Relaxed structures: LiTaO3

In LiTaO3, a fraction x of the Ta atoms was replaced by Nb. Every composition used one cell of 10 atoms with 2 of these sites, and the atoms and the lattice relaxed.

LiTaO3 (R3c), relaxed in vdW-DF2 (SIESTA):
{"group": "R3c", "cell": {"a": 5.263, "c": 14.094}, "sites": [["Li", "6a", 0, 0, 0.2783], ["O", "18b", 0.0476, 0.3413, 0.0697], ["Ta", "6a", 0, 0, 0.0009]]}

Li2TaNbO6 (R3), relaxed in vdW-DF2 (SIESTA):
{"group": "R3", "cell": {"a": 5.266, "c": 14.159}, "sites": [["Li", "3a", 0, 0, 0.2781], ["Li", "3a", 0, 0, 0.782], ["Nb", "3a", 0, 0, 0.0029], ["O", "9b", 0.0454, 0.7044, 0.5682], ["O", "9b", 0.0469, 0.3418, 0.0688], ["Ta", "3a", 0, 0, 0.5024]]}

LiNbO3 (R3c), relaxed in vdW-DF2 (SIESTA):
{"group": "R3c", "cell": {"a": 5.271, "c": 14.221}, "sites": [["Li", "6a", 0, 0, 0.2812], ["Nb", "6a", 0, 0, 0.0043], ["O", "18b", 0.0443, 0.3413, 0.0676]]}
